Crystal record: Ru2Cu4Al5In3 (C2)

This crystal was modelled from FeCu2Al4 (I4/mmm) by replacing 37.5% of the Al by In in an ordered pattern, then replacing Fe by Ru.

Method
Structure relaxed by PBEsol in the program VASP. Relaxed separately: the machine-learned potential PET-OMat-S.

Computing times, on virtual CPUs of a shared AMD EPYC server
Method | k-points | One run
PBEsol (VASP) | 5×5×5 | not given
r2SCAN (GPAW) | 5×5×5 | 5.2 min on 8 CPUs
PET-OMat-S | n/a | under 1 s on 1 CPU
PBEsol+DMFT (w2dynamics) | 6×6×6 | not given
One run is the wall time to compute the 14-atom cell from scratch, at fixed geometry with those k-points, plus any analysis of its bands, orbitals and charges, which differs between methods. DMFT's k-points and times are for primitive cells, which can have fewer atoms, and one run covers its bands and all the iterations of its loop.

The density of states is a broadened average over interpolated bands, and can be 20% or more from the value at the Fermi level itself.

Properties
Method | Formation energy (eV/atom) | Volume per atom (Å³) | Bulk modulus (GPa) | Density of states within 0.4 eV of E_F (states/eV per atom)
PBEsol | −0.148 | 15.95 | n/a | 0.36
PET-OMat-S | −0.136 | 16.54 | 104 | n/a

It has no band gap in PBEsol. Dynamical mean-field theory (PBEsol+DMFT in w2dynamics; U = 4.7 eV and J = 0.62 eV on Ru d) describes the paramagnet at 600 K. Such results depend on U and J. The paramagnet is a Fermi liquid. It has a mass enhancement of 1.1 and no large unscreened d moment.

Stability
At 0 K, PET-OMat-S finds no imaginary vibration in a supercell of 56 atoms.

Structure
The crystal is monoclinic (C2). Its primitive cell in extended XYZ format, in Å:
14
Lattice="-4.2626 4.2032 0 -4.2776 -4.2184 0 2.1388 2.1092 6.21" pbc="T T T"
Al -4.266 2.098 1.326
Al -2.128 4.207 4.779
Al -2.135 -0.004 4.706
Al -6.405 -0.011 1.471
Al -2.135 -0.004 1.538
In -4.274 -2.113 1.608
In -4.266 2.098 4.845
In 0.004 2.105 4.631
Ru -0.066 -0.008 0.066
Ru -4.204 0 0.066
Cu -4.244 4.006 2.929
Cu -4.289 0.189 2.929
Cu -2.29 2.134 3.183
Cu -6.243 2.062 3.183